Ti4C2SbTe (P-6m2)

Ti4C2SbTe was modelled from Hf4C2SbTe (P-6m2) by replacing Hf by Ti.

r2SCAN: meta-GGA DFT (our DFT code), gave the structure
PBEsol: plane-wave DFT (our DFT code), relaxed for itself

Computing times, on virtual CPUs of a shared AMD EPYC server
Method | k-points | One run
r2SCAN (our DFT code) | 13×13×3 | 43 s on 1 CPU
PBEsol (our DFT code) | 13×13×3 | 25 s on 1 CPU
MS2 (GPAW) | 13×13×3 | not given
HSE06 (our DFT code) | 11×11×3 | 45 s on 6 CPUs
One run is the wall time to compute the 8-atom cell from scratch, at fixed geometry with those k-points, plus any analysis of its bands, orbitals and charges, which differs between methods.

The formation energy's elemental references include diamond-cubic C. The resistivity is only the part that phonons cause in a perfect, ordered crystal, by the Boltzmann equation with harmonic phonons and no thermal expansion. In tests, half of 74 compounds measured 1.1 to 2 times r2SCAN's value, or 1.2 to 2.1 times PBEsol's, in part from their defects. A quarter measured more, carbides often several times as much, and a few about a third less than was computed. The mean over directions is the inverse of the mean conductivity, and is near a polycrystal's value.

The crystal is hexagonal (P-6m2). Its primitive cell in fractional coordinates:
a, b, c = 3.299, 3.299, 12.753 Å; α, β, γ = 90°, 90°, 120°
C 0.6667 0.3333 0.2538
C 0.6667 0.3333 0.7462
Sb 0 0 0
Te 0.3333 0.6667 0.5
Ti 0 0 0.3371
Ti 0 0 0.6629
Ti 0.3333 0.6667 0.1705
Ti 0.3333 0.6667 0.8295

Property | r2SCAN | PBEsol
Formation energy (eV/atom) | −0.832 | −0.807
Volume per atom (Å³) | 15.03 | 14.61
Resistivity from phonons at 300 K (mean over directions), in μΩ cm | 34.0 | 25.3
Bulk modulus (GPa) | n/a | 152

It has no band gap in r2SCAN, and the states at the Fermi level are mainly Ti d. It has none in HSE06 either.

At 0 K, r2SCAN finds no imaginary vibration in a supercell of 256 atoms.